Crystal record: Na3LiAl4C4 (P-6m2)

This crystal was modelled from NaBC (P-6m2) by replacing 25% of the Na by Li in an ordered pattern, then replacing B by Al.

Method
Our DFT code relaxed the cell in HSE06, with our DFT code's soft PAW datasets, plane waves to 420 eV, Gaussian smearing of 0.1 eV. A copy was also relaxed with r2SCAN (our DFT code) and the machine-learned potential PET-OMAD-S.

Computing times, on virtual CPUs of a shared AMD EPYC server
Method | k-points | One run
HSE06 (our DFT code) | 7×6×6 | 55 s on 4 CPUs
HSE06 (VASP) | 4×3×3 | not given
r2SCAN (our DFT code) | 7×6×6 | 31 s on 1 CPU
MS2 (GPAW) | 7×6×6 | not given
SCAN+rVV10 (VASP) | 7×6×6 | not given
HSE03 (our DFT code) | 4×4×4 | 56 s on 1 CPU
PET-OMAD-S | n/a | under 1 s on 1 CPU
One run is the wall time to compute the 12-atom cell from scratch, at fixed geometry with those k-points, plus any analysis of its bands, orbitals and charges, which differs between methods. Semilocal runs correct the energies, forces and stresses of HSE06 (VASP) for a coarse k-mesh, and a single run's time leaves them out.

A machine-learned potential finds that this structure, once disturbed, distorts and gains at least 53 meV per atom. The formation energy's elemental references include diamond-cubic C.

Structure
The crystal is hexagonal (P-6m2). Its primitive cell in fractional coordinates:
a, b, c = 4.457, 6.78, 6.78 Å; α, β, γ = 120°, 90°, 90°
Al 0.5 0.1658 0.3316
Al 0.5 0.1658 0.8342
Al 0.5 0.6667 0.3333
Al 0.5 0.6684 0.8342
C 0.5 0.3331 0.1666
C 0.5 0.3333 0.6667
C 0.5 0.8334 0.1666
C 0.5 0.8334 0.6669
Li 0 0 0
Na 0 0.0028 0.5014
Na 0 0.4986 0.9972
Na 0 0.4986 0.5014

Properties
Method | Band gap (eV) | Formation energy (eV/atom) | Volume per atom (Å³) | Highest phonon at Γ (cm⁻¹)
HSE06 | 0.31 | 0.192 | 14.79 | n/a
r2SCAN | 0.16 | 0.093 | 14.84 | n/a
PET-OMAD-S | n/a | 0.220 | 14.84 | 733

In HSE06 the gap is indirect; the valence edge is mainly C p; the conduction edge is mainly C s and Na s.

Stability
At 0 K, PBEsol in our DFT code finds it unstable, with imaginary vibration at the zone centre (down to 176i cm⁻¹). In HSE06 it is unstable against its elements.